Relaxed structures: Mg3FeSi2O8

A uniaxial stress strained Mg3FeSi2O8 along [010]. Positive strain is tensile. Indices refer to the conventional cell of the ordered crystal (Pmc21). The atoms and the rest of the lattice relaxed, so that the only stress is the imposed one.

Mg3FeSi2O8 (Pmc21), spin-polarized, relaxed in r2SCAN (VASP):
{"group": "Pmc2_1", "cell": {"a": 6.016, "b": 4.75, "c": 10.233}, "sites": [["Fe", "2b", 0.5, 0.229, 0.221], ["Mg", "2a", 0, 0.2583, 0.7768], ["Mg", "4c", 0.2504, 0.2475, 0.4995], ["O", "2a", 0, 0.0295, 0.9467], ["O", "2a", 0, 0.4793, 0.5912], ["O", "2b", 0.5, 0.0113, 0.4138], ["O", "2b", 0.5, 0.4806, 0.0511], ["O", "4c", 0.2136, 0.0287, 0.1634], ["O", "4c", 0.2793, 0.4721, 0.838], ["Si", "2a", 0, 0.1808, 0.0926], ["Si", "2b", 0.5, 0.3285, 0.905]]}

Mg3FeSi2O8 (Pmc21), +0.75% uniaxial strain along [010], spin-polarized, relaxed in r2SCAN (VASP):
{"group": "Pmc2_1", "cell": {"a": 6.007, "b": 4.785, "c": 10.208}, "sites": [["Fe", "2b", 0.5, 0.2294, 0.2212], ["Mg", "2a", 0, 0.2582, 0.7767], ["Mg", "4c", 0.2504, 0.2472, 0.4994], ["O", "2a", 0, 0.0294, 0.9466], ["O", "2a", 0, 0.4809, 0.591], ["O", "2b", 0.5, 0.0092, 0.414], ["O", "2b", 0.5, 0.4816, 0.0513], ["O", "4c", 0.2137, 0.029, 0.1635], ["O", "4c", 0.2792, 0.4718, 0.8379], ["Si", "2a", 0, 0.181, 0.0925], ["Si", "2b", 0.5, 0.3287, 0.9052]]}

Mg3FeSi2O8 (Pmc21), +0.75% uniaxial strain along [010], spin-polarized, relaxed in PBEsol (VASP):
{"group": "Pmc2_1", "cell": {"a": 6.016, "b": 4.795, "c": 10.199}, "sites": [["Fe", "2b", 0.5, 0.2305, 0.221], ["Mg", "2a", 0, 0.2577, 0.7767], ["Mg", "4c", 0.2508, 0.2467, 0.4994], ["O", "2a", 0, 0.0301, 0.9465], ["O", "2a", 0, 0.4773, 0.5911], ["O", "2b", 0.5, 0.0119, 0.4129], ["O", "2b", 0.5, 0.4794, 0.0521], ["O", "4c", 0.2149, 0.0309, 0.1645], ["O", "4c", 0.2787, 0.4728, 0.8372], ["Si", "2a", 0, 0.1834, 0.093], ["Si", "2b", 0.5, 0.3275, 0.9045]]}

Mg3FeSi2O8 (Pmc21), +1.5% uniaxial strain along [010], spin-polarized, relaxed in r2SCAN (VASP):
{"group": "Pmc2_1", "cell": {"a": 5.998, "b": 4.821, "c": 10.184}, "sites": [["Fe", "2b", 0.5, 0.2297, 0.2213], ["Mg", "2a", 0, 0.2581, 0.7765], ["Mg", "4c", 0.2505, 0.2469, 0.4993], ["O", "2a", 0, 0.0293, 0.9464], ["O", "2a", 0, 0.4825, 0.5907], ["O", "2b", 0.5, 0.0071, 0.4143], ["O", "2b", 0.5, 0.4826, 0.0515], ["O", "4c", 0.2138, 0.0294, 0.1636], ["O", "4c", 0.2791, 0.4715, 0.8378], ["Si", "2a", 0, 0.1813, 0.0925], ["Si", "2b", 0.5, 0.329, 0.9055]]}

Mg3FeSi2O8 (Pmc21), +1.5% uniaxial strain along [010], spin-polarized, relaxed in PBEsol (VASP):
{"group": "Pmc2_1", "cell": {"a": 6.006, "b": 4.83, "c": 10.173}, "sites": [["Fe", "2b", 0.5, 0.2309, 0.2212], ["Mg", "2a", 0, 0.2575, 0.7766], ["Mg", "4c", 0.2508, 0.2463, 0.4992], ["O", "2a", 0, 0.03, 0.9463], ["O", "2a", 0, 0.4788, 0.5909], ["O", "2b", 0.5, 0.0097, 0.4132], ["O", "2b", 0.5, 0.4806, 0.0524], ["O", "4c", 0.215, 0.0315, 0.1647], ["O", "4c", 0.2786, 0.4724, 0.8371], ["Si", "2a", 0, 0.1837, 0.0929], ["Si", "2b", 0.5, 0.3278, 0.9048]]}

Mg3FeSi2O8 (Pmc21), +2.25% uniaxial strain along [010], spin-polarized, relaxed in r2SCAN (VASP):
{"group": "Pmc2_1", "cell": {"a": 5.99, "b": 4.856, "c": 10.161}, "sites": [["Fe", "2b", 0.5, 0.2301, 0.2213], ["Mg", "2a", 0, 0.258, 0.7765], ["Mg", "4c", 0.2505, 0.2466, 0.4991], ["O", "2a", 0, 0.0291, 0.9463], ["O", "2a", 0, 0.484, 0.5905], ["O", "2b", 0.5, 0.005, 0.4145], ["O", "2b", 0.5, 0.4835, 0.0517], ["O", "4c", 0.2139, 0.0299, 0.1637], ["O", "4c", 0.279, 0.4712, 0.8377], ["Si", "2a", 0, 0.1815, 0.0925], ["Si", "2b", 0.5, 0.3292, 0.9057]]}

Mg3FeSi2O8 (Pmc21), +2.25% uniaxial strain along [010], spin-polarized, relaxed in PBEsol (VASP):
{"group": "Pmc2_1", "cell": {"a": 5.998, "b": 4.866, "c": 10.148}, "sites": [["Fe", "2b", 0.5, 0.2313, 0.2212], ["Mg", "2a", 0, 0.2574, 0.7765], ["Mg", "4c", 0.2509, 0.246, 0.499], ["O", "2a", 0, 0.0299, 0.9462], ["O", "2a", 0, 0.4803, 0.5906], ["O", "2b", 0.5, 0.0075, 0.4135], ["O", "2b", 0.5, 0.4818, 0.0527], ["O", "4c", 0.2151, 0.032, 0.1648], ["O", "4c", 0.2785, 0.472, 0.8369], ["Si", "2a", 0, 0.1841, 0.0929], ["Si", "2b", 0.5, 0.3281, 0.9051]]}

Mg3FeSi2O8 (Pmc21), +2.25% uniaxial strain along [010], other dimensions held, spin-polarized, relaxed in r2SCAN (VASP):
{"group": "Pmc2_1", "cell": {"a": 6.016, "b": 4.856, "c": 10.232}, "sites": [["Fe", "2b", 0.5, 0.2307, 0.2209], ["Mg", "2a", 0, 0.2575, 0.7769], ["Mg", "4c", 0.2506, 0.2467, 0.4992], ["O", "2a", 0, 0.0294, 0.947], ["O", "2a", 0, 0.4838, 0.5905], ["O", "2b", 0.5, 0.0056, 0.4143], ["O", "2b", 0.5, 0.4828, 0.051], ["O", "4c", 0.2136, 0.0307, 0.1634], ["O", "4c", 0.2796, 0.4706, 0.838], ["Si", "2a", 0, 0.1815, 0.0924], ["Si", "2b", 0.5, 0.3289, 0.9057]]}

Mg3FeSi2O8 (Pmc21), +2.25% uniaxial strain along [010], other dimensions held, spin-polarized, relaxed in PBEsol (VASP):
{"group": "Pmc2_1", "cell": {"a": 6.025, "b": 4.866, "c": 10.224}, "sites": [["Fe", "2b", 0.5, 0.2318, 0.2208], ["Mg", "2a", 0, 0.2571, 0.7768], ["Mg", "4c", 0.251, 0.2459, 0.499], ["O", "2a", 0, 0.0305, 0.947], ["O", "2a", 0, 0.4797, 0.5907], ["O", "2b", 0.5, 0.0079, 0.4133], ["O", "2b", 0.5, 0.4811, 0.0519], ["O", "4c", 0.2148, 0.0332, 0.1644], ["O", "4c", 0.2791, 0.4716, 0.8373], ["Si", "2a", 0, 0.1843, 0.0929], ["Si", "2b", 0.5, 0.3281, 0.9051]]}
